Relaxed structures from a DFT study of 2H-MoSe2 (P63/mmc) with Nb on 12.5% of the Mo sites (2.0×10²¹ cm⁻³); bulk layered crystal, periodic array of neutral dopants, at the undoped r2SCAN+rVV10 lattice

They can include metastable forms, forms that only their symmetry keeps from distorting, and reference structures, such as a clean host or a free molecule. Many lattices were held, and may come from another functional.

A doped cell (Mo7NbSe16, net moment 0.3 μB), relaxed in r2SCAN+rVV10 on the undoped crystal's lattice:
{"group": "P-6m2", "cell": {"a": 6.611, "c": 13.093}, "sites": [["Mo", "1a", 0, 0, 0], ["Mo", "3j", 0.5, 0.0001, 0], ["Mo", "3k", 0.3348, 0.1674, 0.5], ["Nb", "1d", "1/3", "2/3", 0.5], ["Se", "2g", 0, 0, 0.3741], ["Se", "2h", "1/3", "2/3", 0.1268], ["Se", "6n", 0.3334, 0.1667, 0.1268], ["Se", "6n", 0.502, 0.0041, 0.3718]]}
